Crystal record: TlSbS3 (Cmc21)

This crystal was derived from InAsS3 (Cmc21) by replacing As by Sb, then replacing In by Tl.

The DFT code relaxed the cell in rVV10, with the DFT code's soft PAW datasets, plane waves to 420 eV, Gaussian smearing of 0.1 eV. A copy was also relaxed with the machine-learned potential PET-OMat-S+D3(BJ) and r2SCAN+D3(BJ).

Computing times, on virtual CPUs of a shared AMD EPYC server
Method | k-points | One run
rVV10 | 8×5×8 | 1.9 min on 1 CPU
r2SCAN+D3(BJ) | 8×5×8 | 88 s on 1 CPU
HSE06+D3(BJ) | 8×5×8 | 95 s on 8 CPUs
PET-OMat-S+D3(BJ) | n/a | under 1 s on 1 CPU
One run is the wall time to compute the 10-atom cell from scratch, at fixed geometry with those k-points, plus any analysis of its bands, orbitals and charges, which differs between methods.

The formation energy's elemental references include the S8 molecule. The geometry comes from the rVV10 functional, which tends to make lattice constants too large, by up to about 3%.

Property | Method and value
Formation energy (eV/atom) | rVV10 gives −0.259, PET-OMat-S+D3(BJ) gives −0.249, r2SCAN+D3(BJ) gives −0.280
Volume per atom (Å³) | rVV10 gives 25.26, PET-OMat-S+D3(BJ) gives 23.94, r2SCAN+D3(BJ) gives 24.27
Bulk modulus (GPa) | PET-OMat-S+D3(BJ) gives 37
Highest TO phonon at Γ (cm⁻¹) | rVV10 gives 271, PET-OMat-S+D3(BJ) gives 294, r2SCAN+D3(BJ) gives 298

It has no band gap in rVV10.

At 0 K, rVV10 finds no imaginary vibration at the zone centre, though r2SCAN+D3(BJ) finds it unstable against strain.

{"space_group": "Cmc21 (No. 36)", "abc_angstrom": [3.957, 18.771, 6.801], "angles": [90, 90, 90], "sites": [["S", "4a", 0, 0.072, 0.6503], ["S", "4a", 0, 0.2539, 0.3568], ["S", "4a", 0, 0.5744, 0.1794], ["Sb", "4a", 0, 0.352, 0.0002], ["Tl", "4a", 0, 0.1496, 0.0001]]}

Tl has 6 S at 2.72 to 3.12 Å; Sb has 6 S at 2.58 to 3.05 Å.